Relaxed structures from a DFT study of Pb on Sn's site in SnO2 (P42/mnm)

They can include metastable forms and reference structures, such as a clean host or a free molecule. Learned potentials proposed many of the starting structures, and made any amorphous part.

A periodic cell (O48PbSn23), relaxed in r2SCAN:
72
Lattice="9.5187 0 0 0 9.5187 0 0 0 9.6027" pbc="T T T"
O 3.843 0.928 1.6
Sn 2.401 2.4 1.609
Sn 7.124 2.395 1.606
O 0.932 3.844 1.601
O 5.68 3.842 1.602
O 3.841 5.678 1.603
O 8.589 5.674 1.601
Sn 2.396 7.124 1.606
Sn 7.121 7.12 1.609
O 5.68 8.591 1.6
O 8.564 0.947 1.679
O 0.954 8.57 1.679
Sn 0.001 -0.001 3.218
Sn 4.761 -0.001 3.201
O 1.46 1.462 3.197
O 6.197 1.472 3.205
O 3.31 3.307 3.211
O 8.05 3.32 3.205
Sn 0.001 4.759 3.201
Sn 4.76 4.76 3.207
O 1.471 6.199 3.205
O 6.212 6.212 3.21
O 3.323 8.047 3.205
O 8.06 8.057 3.197
O 3.827 0.916 4.8
O 8.591 0.927 4.799
Sn 2.375 2.374 4.8
Sn 7.135 2.384 4.8
O 0.918 3.827 4.8
O 5.683 3.838 4.8
O 3.838 5.681 4.8
O 8.602 5.691 4.8
Sn 2.385 7.135 4.8
Sn 7.145 7.144 4.8
O 0.93 8.591 4.799
O 5.693 8.603 4.8
Sn 0.001 -0.001 6.38
Sn 4.761 0 6.399
O 1.461 1.461 6.403
O 6.197 1.472 6.394
O 3.309 3.308 6.389
O 8.05 3.319 6.395
Sn 0.001 4.76 6.398
Sn 4.76 4.76 6.393
O 1.471 6.198 6.395
O 6.212 6.212 6.39
O 3.323 8.048 6.395
O 8.06 8.057 6.402
O 8.565 0.948 7.919
O 0.953 8.57 7.921
O 3.842 0.929 7.999
Sn 2.401 2.401 7.99
Sn 7.124 2.396 7.994
O 0.931 3.844 7.999
O 5.679 3.842 7.998
O 3.841 5.678 7.997
O 8.588 5.673 7.999
Sn 2.395 7.124 7.995
Sn 7.121 7.12 7.99
O 5.679 8.591 8
Pb 0 0.001 9.601
Sn 4.76 0 9.601
O 1.506 1.513 9.601
O 6.226 1.452 9.601
O 3.321 3.317 9.601
O 8.071 3.291 9.601
Sn 0.001 4.76 9.601
Sn 4.76 4.761 9.601
O 1.452 6.226 9.601
O 6.2 6.204 9.601
O 8.018 8.002 9.601
O 3.294 8.068 9.601

A periodic cell (O48PbSn23, charge +2), relaxed in r2SCAN:
72
Lattice="9.5187 0 0 0 9.5187 0 0 0 9.6027" pbc="T T T"
O 3.199 3.184 0.01
O 1.413 6.284 0.024
Sn 4.795 9.511 0.008
O 1.573 0.626 0.665
O 1.189 8.942 1.542
O 3.953 0.975 1.622
Sn 7.09 2.437 1.603
O 0.934 3.763 1.572
O 5.62 3.828 1.569
O 3.803 5.614 1.598
O 8.566 5.621 1.593
Sn 2.474 7.128 1.579
Sn 7.091 7.052 1.606
O 5.715 8.573 1.599
O 8.525 0.953 1.662
Sn 2.429 2.348 1.703
O 1.394 6.316 3.124
O 8.135 8.042 3.129
Sn 9.466 0.08 3.239
O 6.22 1.479 3.208
O 3.322 3.308 3.23
O 8.056 3.315 3.199
Sn 0.014 4.75 3.188
Sn 4.766 4.759 3.213
O 6.207 6.215 3.221
O 3.343 8.057 3.183
Sn 4.809 9.511 3.212
O 1.423 1.49 3.263
O 3.835 0.9 4.797
O 8.565 0.945 4.828
Sn 2.4 2.375 4.8
Sn 7.11 2.412 4.805
O 0.957 3.86 4.795
O 5.671 3.866 4.801
O 3.795 5.7 4.769
O 8.619 5.702 4.778
Sn 2.365 7.157 4.775
Sn 7.194 7.162 4.782
O 0.932 8.625 4.75
O 5.736 8.602 4.802
O 3.347 3.345 6.327
O 1.497 1.461 6.409
O 6.163 1.499 6.402
O 8.009 3.384 6.377
Sn 0.004 4.764 6.385
Sn 4.742 4.827 6.37
O 1.427 6.249 6.393
O 6.206 6.224 6.361
O 3.296 8.066 6.395
O 8.082 8.056 6.419
Sn 0.033 9.508 6.354
Sn 4.769 9.507 6.396
O 8.612 1.115 7.801
Sn 2.496 2.46 7.876
O 3.801 0.912 8.032
Sn 7.078 2.474 7.966
O 0.937 3.773 8.017
O 5.579 3.832 7.997
O 3.742 5.644 7.995
O 8.592 5.645 7.995
Sn 7.097 7.069 7.967
Sn 2.341 7.176 7.995
O 5.712 8.604 7.996
O 0.894 8.654 7.989
Pb 9.125 0.076 9.477
O 6.311 1.399 9.571
O 8.072 3.283 9.591
Sn 0.008 4.758 9.601
Sn 4.695 4.755 9.584
O 6.161 6.176 9.58
O 8.045 7.881 9.601
O 3.37 8.022 9.582

A periodic cell (O96PbSn47), relaxed in r2SCAN:
144
Lattice="-9.5187 -9.5187 0 9.5187 -9.5187 0 0 -9.5187 9.6027" pbc="T T T"
O 1.498 -17.536 0
O -1.447 -15.749 0
Sn 0.004 -14.284 0
O -3.307 -12.826 0
O 1.457 -12.826 0
O -6.228 -10.967 0
O -1.455 -10.975 0
O 3.308 -10.976 0
Sn -4.764 -9.515 0
Sn 0 -9.519 0
Sn 4.764 -9.523 0
O -3.307 -8.062 0
O 1.456 -8.063 0
O 6.228 -8.07 0
O -6.202 -6.203 0
O -1.457 -6.212 0
O 3.307 -6.212 0
Sn -4.759 -4.76 0
Sn -0.004 -4.754 0
Sn 4.759 -4.759 0
O -3.317 -3.316 0
O 1.448 -3.29 0
O -1.496 -1.503 0
Pb 0 0.001 0
Sn -2.388 -16.65 1.611
Sn 2.395 -16.642 1.612
O -3.837 -15.2 1.599
O 0.929 -15.199 1.605
O -5.682 -13.356 1.6
O -0.928 -13.357 1.597
O 3.835 -13.355 1.604
Sn -7.131 -11.907 1.61
Sn -2.38 -11.899 1.598
Sn 2.381 -11.9 1.599
Sn 7.124 -11.914 1.612
O -3.838 -10.446 1.597
O 0.927 -10.446 1.593
O 5.681 -10.447 1.604
O -5.681 -8.591 1.605
O -0.927 -8.592 1.593
O 3.838 -8.591 1.597
Sn -2.381 -7.138 1.599
Sn 2.38 -7.138 1.598
O -3.835 -5.684 1.604
O 0.928 -5.681 1.597
O -0.929 -3.839 1.605
O -0.946 -18.095 1.684
O -8.573 -10.461 1.684
O -1.458 -20.498 3.206
Sn 0 -19.038 3.243
O -3.319 -17.572 3.209
O 1.459 -17.578 3.207
O -6.213 -15.732 3.198
O -1.465 -15.72 3.209
O 3.309 -15.729 3.212
Sn -4.759 -14.278 3.205
Sn -0.001 -14.277 3.202
Sn 4.76 -14.278 3.204
O -8.054 -12.837 3.209
O -3.305 -12.824 3.198
O 1.456 -12.825 3.198
O 6.21 -12.827 3.212
O -6.2 -10.984 3.209
O -1.455 -10.974 3.193
O 3.307 -10.975 3.198
Sn -4.758 -9.52 3.202
Sn 0 -9.519 3.184
Sn 4.758 -9.518 3.202
O -3.307 -8.063 3.198
O 1.455 -8.064 3.193
O -1.456 -6.213 3.198
Sn 0.001 -4.761 3.202
O -0.923 -22.87 4.802
Sn -2.377 -21.414 4.807
O -3.831 -19.961 4.801
O 0.928 -19.965 4.827
O -0.928 -18.11 4.827
O 3.832 -18.114 4.801
Sn -2.381 -16.657 4.806
Sn 2.377 -16.661 4.808
O -3.835 -15.203 4.801
O 0.924 -15.205 4.802
O 5.684 -15.203 4.801
O -5.684 -13.354 4.801
O -0.923 -13.351 4.801
O 3.835 -13.354 4.801
Sn -7.138 -11.9 4.806
Sn -2.377 -11.896 4.795
Sn 2.381 -11.899 4.797
O -3.832 -10.442 4.801
O 0.928 -10.446 4.775
O -0.928 -8.592 4.775
O 3.832 -8.596 4.801
Sn -2.381 -7.138 4.797
Sn 2.377 -7.142 4.795
O 0.923 -5.687 4.801
Sn -0.001 -23.796 6.401
O 1.456 -22.344 6.405
O -1.455 -20.493 6.41
O 3.307 -20.493 6.405
Sn -4.758 -19.039 6.401
Sn 0 -19.038 6.418
Sn 4.759 -19.036 6.401
O -3.306 -17.582 6.405
O 1.455 -17.583 6.41
O 6.2 -17.572 6.394
O -6.21 -15.729 6.391
O -1.456 -15.732 6.404
O 3.305 -15.733 6.404
O 8.053 -15.72 6.394
Sn -4.759 -14.278 6.399
Sn 0.001 -14.279 6.401
Sn 4.759 -14.278 6.397
O -3.309 -12.827 6.39
O 1.465 -12.837 6.394
O 6.213 -12.824 6.404
O -1.458 -10.979 6.396
O 3.318 -10.984 6.394
Sn 0 -9.519 6.36
O 1.459 -8.059 6.396
O 8.573 -18.096 7.919
O 0.945 -10.462 7.919
O 0.929 -24.718 7.997
O -0.928 -22.876 8.006
O 3.835 -22.873 7.998
Sn -2.38 -21.418 8.005
Sn 2.381 -21.419 8.004
O -3.838 -19.965 8.006
O 0.927 -19.965 8.009
O 5.681 -19.965 7.998
O -5.681 -18.11 7.998
O -0.927 -18.111 8.009
O 3.838 -18.11 8.005
Sn -2.381 -16.656 8.004
Sn 2.38 -16.657 8.005
Sn -7.124 -16.643 7.991
Sn 7.131 -16.65 7.992
O -3.836 -15.202 7.998
O 0.928 -15.199 8.006
O 5.682 -15.2 8.003
O -0.929 -13.358 7.997
O 3.837 -13.356 8.003
Sn -2.395 -11.914 7.991
Sn 2.388 -11.907 7.992

A periodic cell (O48PbSn23), relaxed in HSE06:
72
Lattice="9.5187 0 0 0 9.5187 0 0 0 9.6027" pbc="T T T"
O 3.844 0.926 1.6
Sn 2.398 2.397 1.606
Sn 7.128 2.391 1.606
O 0.929 3.845 1.6
O 5.68 3.841 1.601
O 3.84 5.678 1.601
O 8.592 5.673 1.6
Sn 2.392 7.128 1.607
Sn 7.123 7.122 1.606
O 5.677 8.593 1.6
O 8.575 0.94 1.664
O 0.944 8.578 1.665
Sn 0.001 0 3.217
Sn 4.76 0.001 3.201
O 1.462 1.464 3.197
O 6.202 1.471 3.205
O 3.307 3.305 3.207
O 8.051 3.315 3.204
Sn 0.001 4.759 3.201
Sn 4.76 4.759 3.204
O 1.47 6.203 3.205
O 6.213 6.214 3.207
O 3.319 8.049 3.205
O 8.058 8.055 3.197
O 3.83 0.915 4.8
O 8.594 0.924 4.8
Sn 2.376 2.375 4.8
Sn 7.136 2.383 4.8
O 0.917 3.83 4.8
O 5.681 3.841 4.8
O 3.84 5.679 4.8
O 8.603 5.688 4.8
Sn 2.384 7.136 4.8
Sn 7.145 7.143 4.8
O 0.927 8.594 4.8
O 5.691 8.604 4.8
Sn 0.001 0.001 6.382
Sn 4.76 0.001 6.398
O 1.463 1.464 6.403
O 6.202 1.47 6.395
O 3.307 3.305 6.393
O 8.051 3.315 6.395
Sn 0.001 4.759 6.398
Sn 4.76 4.759 6.395
O 1.469 6.203 6.395
O 6.214 6.214 6.393
O 3.318 8.049 6.395
O 8.058 8.055 6.403
O 8.575 0.94 7.935
O 0.944 8.578 7.935
O 3.844 0.926 8
Sn 2.398 2.397 7.994
Sn 7.129 2.391 7.993
O 0.929 3.845 8
O 5.68 3.841 7.998
O 3.841 5.678 7.998
O 8.591 5.673 8
Sn 2.392 7.128 7.993
Sn 7.123 7.122 7.994
O 5.677 8.593 8
Pb 0.001 0.002 9.601
Sn 4.76 0.001 9.601
O 1.499 1.502 9.601
O 6.228 1.453 9.601
O 3.317 3.315 9.601
O 8.069 3.289 9.601
Sn 0.001 4.759 9.601
Sn 4.76 4.759 9.601
O 1.453 6.229 9.601
O 6.202 6.205 9.601
O 8.024 8.015 9.601
O 3.292 8.066 9.601

A periodic cell (O48PbSn23, charge +1, net moment 1 μB), relaxed in HSE06:
72
Lattice="9.5187 0 0 0 9.5187 0 0 0 9.6027" pbc="T T T"
O 6.222 1.459 -0.001
O 3.854 0.931 1.604
O 8.563 0.918 1.64
Sn 2.429 2.429 1.628
Sn 7.123 2.396 1.603
O 0.932 3.855 1.604
O 5.685 3.856 1.605
O 3.856 5.685 1.605
O 8.59 5.711 1.578
Sn 2.396 7.122 1.604
O 0.916 8.561 1.64
O 5.708 8.59 1.581
Sn 7.05 7.052 1.671
Sn 4.766 0.006 3.204
O 1.453 1.452 3.178
O 6.215 1.466 3.202
O 3.3 3.299 3.23
O 8.058 3.319 3.195
Sn 4.74 4.739 3.217
Sn 0.006 4.767 3.203
O 1.466 6.214 3.202
O 8.04 8.041 3.183
O 3.317 8.058 3.196
Sn 9.507 9.507 3.212
O 6.189 6.188 3.253
O 3.826 0.912 4.8
O 8.589 0.914 4.8
Sn 2.35 2.35 4.8
Sn 7.142 2.387 4.8
O 0.913 3.827 4.799
O 5.675 3.824 4.8
O 3.824 5.674 4.8
O 8.601 5.689 4.8
Sn 2.388 7.142 4.8
Sn 7.152 7.152 4.8
O 0.915 8.59 4.8
O 5.69 8.601 4.8
O 6.188 6.189 6.346
Sn 4.767 0.005 6.397
O 1.452 1.453 6.422
O 6.214 1.466 6.398
O 3.301 3.299 6.37
O 8.059 3.316 6.404
Sn 4.739 4.739 6.383
Sn 0.007 4.765 6.396
O 1.465 6.215 6.398
O 8.042 8.039 6.417
O 3.32 8.056 6.405
Sn 9.507 9.507 6.388
Sn 7.053 7.05 7.929
O 3.854 0.93 7.996
O 8.56 0.915 7.96
Sn 2.429 2.428 7.971
Sn 7.123 2.395 7.997
O 0.932 3.854 7.996
O 5.686 3.857 7.995
O 3.856 5.683 7.995
O 8.589 5.707 8.019
Sn 2.396 7.123 7.996
O 0.92 8.563 7.96
O 5.712 8.59 8.021
Sn 4.752 0.013 9.602
Pb 0.111 0.111 9.601
O 1.565 1.566 9.601
O 3.328 3.326 9.601
O 8.081 3.287 9.601
Sn 0.013 4.751 9.601
Sn 4.759 4.758 9.601
O 1.459 6.223 9.601
O 6.213 6.214 9.601
O 8.025 8.024 9.601
O 3.287 8.079 9.601

A periodic cell (O48PbSn23, charge +2), relaxed in HSE06:
72
Lattice="9.5187 0 0 0 9.5187 0 0 0 9.6027" pbc="T T T"
O 3.188 3.173 0.011
O 1.43 6.277 0.022
Sn 4.788 9.515 0.003
O 1.534 0.585 0.731
O 8.517 0.929 1.647
O 3.936 0.962 1.624
Sn 7.093 2.43 1.601
O 0.929 3.76 1.57
O 5.626 3.829 1.571
O 3.826 5.619 1.591
O 8.586 5.64 1.589
Sn 2.488 7.118 1.579
Sn 7.086 7.058 1.609
O 5.701 8.576 1.597
O 1.197 8.944 1.582
Sn 2.431 2.348 1.71
O 1.423 6.296 3.127
O 8.123 8.049 3.136
Sn 9.46 0.084 3.242
O 6.224 1.478 3.206
O 3.319 3.309 3.231
O 8.057 3.312 3.191
Sn 0.013 4.753 3.184
Sn 4.77 4.758 3.21
O 6.217 6.214 3.219
O 3.343 8.049 3.185
Sn 4.806 9.511 3.212
O 1.423 1.497 3.265
O 3.836 0.906 4.796
O 8.572 0.951 4.825
Sn 2.389 2.379 4.798
Sn 7.113 2.415 4.799
O 0.943 3.862 4.793
O 5.676 3.874 4.798
O 3.815 5.705 4.768
O 8.62 5.7 4.775
Sn 2.37 7.155 4.777
Sn 7.193 7.166 4.782
O 0.926 8.625 4.752
O 5.725 8.603 4.803
O 3.347 3.354 6.316
Sn 0.03 9.51 6.349
O 1.495 1.476 6.416
O 6.167 1.503 6.394
O 8.017 3.369 6.38
Sn 0.001 4.767 6.382
Sn 4.75 4.834 6.367
O 1.442 6.24 6.392
O 6.216 6.225 6.362
O 3.29 8.067 6.396
O 8.076 8.055 6.414
Sn 4.764 9.514 6.394
O 8.581 1.072 7.813
Sn 2.508 2.483 7.863
O 3.8 0.921 8.024
Sn 7.075 2.467 7.964
O 0.937 3.78 8.014
O 5.586 3.84 7.992
O 3.763 5.644 7.999
O 8.603 5.652 7.995
Sn 7.096 7.073 7.965
Sn 2.35 7.168 7.993
O 0.886 8.643 7.979
O 5.694 8.604 7.992
Pb 9.156 0.054 9.475
O 6.277 1.43 9.572
O 8.065 3.284 9.586
Sn 0.009 4.755 9.599
Sn 4.714 4.755 9.585
O 6.177 6.176 9.58
O 8.006 7.91 9.599
O 3.354 8.032 9.582

A periodic cell (O48PbSn23, charge +2), relaxed in DD-RSH-CAM:
72
Lattice="9.5187 0 0 0 9.5187 0 0 0 9.6027" pbc="T T T"
O 3.181 3.162 0.01
O 1.441 6.273 0.021
Sn 4.787 9.517 0.001
O 1.51 0.583 0.761
O 8.514 0.917 1.643
O 3.927 0.952 1.624
Sn 7.095 2.424 1.599
O 0.929 3.763 1.571
O 5.63 3.829 1.573
O 3.842 5.62 1.586
O 8.595 5.647 1.589
Sn 2.498 7.109 1.58
Sn 7.086 7.063 1.609
O 5.692 8.576 1.596
O 1.184 8.943 1.598
Sn 2.432 2.346 1.716
O 1.439 6.287 3.129
O 8.111 8.054 3.14
Sn 9.456 0.089 3.246
O 6.225 1.48 3.206
O 3.319 3.307 3.231
O 8.055 3.309 3.188
Sn 0.012 4.753 3.183
Sn 4.772 4.757 3.21
O 6.223 6.215 3.214
O 3.339 8.047 3.184
Sn 4.804 9.513 3.211
O 1.426 1.499 3.269
O 3.839 0.908 4.796
O 8.575 0.954 4.826
Sn 2.388 2.382 4.799
Sn 7.112 2.418 4.798
O 0.937 3.863 4.792
O 5.678 3.878 4.796
O 3.825 5.708 4.767
O 8.619 5.698 4.774
Sn 2.372 7.157 4.777
Sn 7.189 7.166 4.781
O 0.92 8.629 4.756
O 5.716 8.602 4.801
O 3.348 3.359 6.311
O 1.496 1.485 6.418
O 6.173 1.502 6.39
O 8.022 3.36 6.381
Sn 0 4.77 6.38
Sn 4.755 4.833 6.364
O 1.449 6.24 6.389
O 6.219 6.226 6.363
O 3.287 8.066 6.395
O 8.068 8.053 6.411
Sn 0.024 9.514 6.351
Sn 4.763 9.516 6.391
O 8.57 1.048 7.828
Sn 2.515 2.494 7.854
O 3.808 0.93 8.018
Sn 7.079 2.459 7.963
O 0.944 3.793 8.01
O 5.594 3.841 7.989
O 3.778 5.643 8.001
O 8.607 5.654 7.994
Sn 7.093 7.075 7.963
Sn 2.355 7.163 7.99
O 0.881 8.636 7.973
O 5.682 8.603 7.989
Pb 9.169 0.031 9.479
O 6.264 1.443 9.573
O 8.061 3.285 9.585
Sn 0.009 4.755 9.598
Sn 4.731 4.753 9.583
O 6.184 6.176 9.58
O 7.983 7.921 9.597
O 3.34 8.04 9.583

A periodic cell (O48PbSn23), relaxed in DD-RSH-CAM:
72
Lattice="9.5187 0 0 0 9.5187 0 0 0 9.6027" pbc="T T T"
O 3.846 0.924 1.599
Sn 2.397 2.397 1.605
Sn 7.13 2.39 1.607
O 0.927 3.847 1.6
O 5.679 3.843 1.601
O 3.842 5.676 1.601
O 8.594 5.671 1.6
Sn 2.39 7.129 1.608
Sn 7.124 7.122 1.605
O 5.675 8.595 1.6
O 8.579 0.936 1.661
O 0.94 8.582 1.661
Sn 0.001 0 3.217
Sn 4.76 0.001 3.202
O 1.465 1.466 3.197
O 6.206 1.471 3.205
O 3.305 3.303 3.205
O 8.05 3.312 3.205
Sn 0.001 4.759 3.201
Sn 4.76 4.759 3.204
O 1.471 6.207 3.205
O 6.216 6.216 3.205
O 3.315 8.048 3.205
O 8.055 8.052 3.198
O 3.833 0.914 4.8
O 8.597 0.921 4.8
Sn 2.377 2.376 4.8
Sn 7.136 2.383 4.8
O 0.916 3.834 4.8
O 5.678 3.843 4.8
O 3.843 5.677 4.8
O 8.605 5.685 4.8
Sn 2.384 7.136 4.8
Sn 7.143 7.142 4.8
O 0.923 8.597 4.8
O 5.687 8.605 4.8
Sn 0.001 0.001 6.383
Sn 4.76 0.001 6.398
O 1.466 1.466 6.402
O 6.206 1.471 6.395
O 3.304 3.303 6.395
O 8.05 3.312 6.395
Sn 0.001 4.758 6.398
Sn 4.76 4.759 6.395
O 1.47 6.207 6.395
O 6.216 6.216 6.395
O 3.314 8.048 6.395
O 8.055 8.052 6.402
O 8.579 0.936 7.939
O 0.94 8.582 7.939
O 3.846 0.924 8
Sn 2.397 2.397 7.995
Sn 7.13 2.39 7.992
O 0.927 3.848 8
O 5.679 3.842 7.998
O 3.842 5.676 7.998
O 8.594 5.671 8
Sn 2.391 7.129 7.992
Sn 7.123 7.122 7.995
O 5.674 8.595 8
Pb 0.001 0.001 9.601
Sn 4.76 0.001 9.601
O 1.5 1.502 9.601
O 6.23 1.457 9.601
O 3.316 3.314 9.601
O 8.065 3.288 9.601
Sn 0.001 4.759 9.601
Sn 4.76 4.759 9.601
O 1.456 6.231 9.601
O 6.204 6.206 9.601
O 8.023 8.016 9.601
O 3.29 8.062 9.601

A periodic cell (O48PbSn23, charge +1, net moment 1 μB), relaxed in DD-RSH-CAM:
72
Lattice="9.5187 0 0 0 9.5187 0 0 0 9.6027" pbc="T T T"
O 3.859 0.929 1.606
O 8.57 0.922 1.643
Sn 2.426 2.426 1.618
Sn 7.124 2.396 1.606
O 0.929 3.859 1.607
O 5.684 3.859 1.605
O 3.859 5.683 1.605
O 8.587 5.703 1.58
Sn 2.397 7.123 1.606
O 0.922 8.569 1.644
O 5.702 8.587 1.581
Sn 7.05 7.051 1.675
Sn 4.763 0.003 3.205
O 1.459 1.459 3.178
O 6.217 1.464 3.201
O 3.297 3.296 3.222
O 8.054 3.315 3.198
Sn 4.741 4.741 3.217
Sn 0.003 4.763 3.205
O 1.464 6.216 3.201
O 8.04 8.039 3.186
O 3.315 8.053 3.198
Sn 9.511 9.51 3.214
O 6.191 6.191 3.252
O 3.83 0.913 4.8
O 8.59 0.912 4.8
Sn 2.348 2.347 4.8
Sn 7.14 2.388 4.8
O 0.915 3.83 4.8
O 5.666 3.822 4.8
O 3.822 5.665 4.8
O 8.604 5.688 4.799
Sn 2.389 7.139 4.8
Sn 7.152 7.151 4.8
O 0.913 8.59 4.8
O 5.689 8.604 4.8
O 6.19 6.191 6.348
Sn 4.764 0.003 6.395
O 1.459 1.46 6.422
O 6.216 1.464 6.399
O 3.297 3.296 6.378
O 8.054 3.314 6.402
Sn 4.742 4.741 6.383
Sn 0.003 4.763 6.395
O 1.464 6.217 6.399
O 8.04 8.039 6.414
O 3.316 8.053 6.402
Sn 9.511 9.51 6.385
Sn 7.051 7.05 7.925
O 3.859 0.928 7.993
O 8.569 0.92 7.956
Sn 2.426 2.426 7.982
Sn 7.124 2.396 7.994
O 0.93 3.859 7.993
O 5.684 3.859 7.995
O 3.858 5.683 7.995
O 8.587 5.701 8.019
Sn 2.397 7.123 7.994
O 0.923 8.571 7.956
O 5.703 8.587 8.02
Sn 4.747 0.012 9.601
Pb 0.118 0.118 9.601
O 6.228 1.456 9.601
O 1.564 1.565 9.601
O 3.332 3.331 9.601
O 8.072 3.285 9.601
Sn 0.012 4.746 9.601
Sn 4.76 4.759 9.601
O 1.456 6.228 9.601
O 6.217 6.217 9.601
O 8.028 8.027 9.601
O 3.286 8.071 9.601
